Relaxed structures: BaSrTa2O6

Hydrostatic pressure was applied to BaSrTa2O6. The atoms and the lattice relaxed at each pressure.

BaSrTa2O6 (Amm2), at 4 GPa, relaxed in PBE:
{"group": "Amm2", "cell": {"a": 7.74, "b": 3.163, "c": 10.874}, "sites": [["Ba", "2b", 0.5, 0, 0.2518], ["O", "2a", 0, 0, 0.0589], ["O", "2b", 0.5, 0, 0.9604], ["O", "4c", 0.1937, 0, 0.3754], ["O", "4c", 0.2866, 0, 0.6204], ["Sr", "2a", 0, 0, 0.7426], ["Ta", "4c", 0.2459, 0, 0.9974]]}

BaSrTa2O6 (Amm2), at 8 GPa, relaxed in PBE:
{"group": "Amm2", "cell": {"a": 7.704, "b": 3.136, "c": 10.761}, "sites": [["Ba", "2b", 0.5, 0, 0.2518], ["O", "2a", 0, 0, 0.0591], ["O", "2b", 0.5, 0, 0.9604], ["O", "4c", 0.193, 0, 0.374], ["O", "4c", 0.2866, 0, 0.6217], ["Sr", "2a", 0, 0, 0.7429], ["Ta", "4c", 0.2457, 0, 0.9972]]}

BaSrTa2O6 (Amm2), at 16 GPa, relaxed in PBE:
{"group": "Amm2", "cell": {"a": 7.648, "b": 3.089, "c": 10.557}, "sites": [["Ba", "2b", 0.5, 0, 0.2519], ["O", "2a", 0, 0, 0.0586], ["O", "2b", 0.5, 0, 0.9608], ["O", "4c", 0.1923, 0, 0.3716], ["O", "4c", 0.2861, 0, 0.6241], ["Sr", "2a", 0, 0, 0.7432], ["Ta", "4c", 0.2456, 0, 0.9971]]}
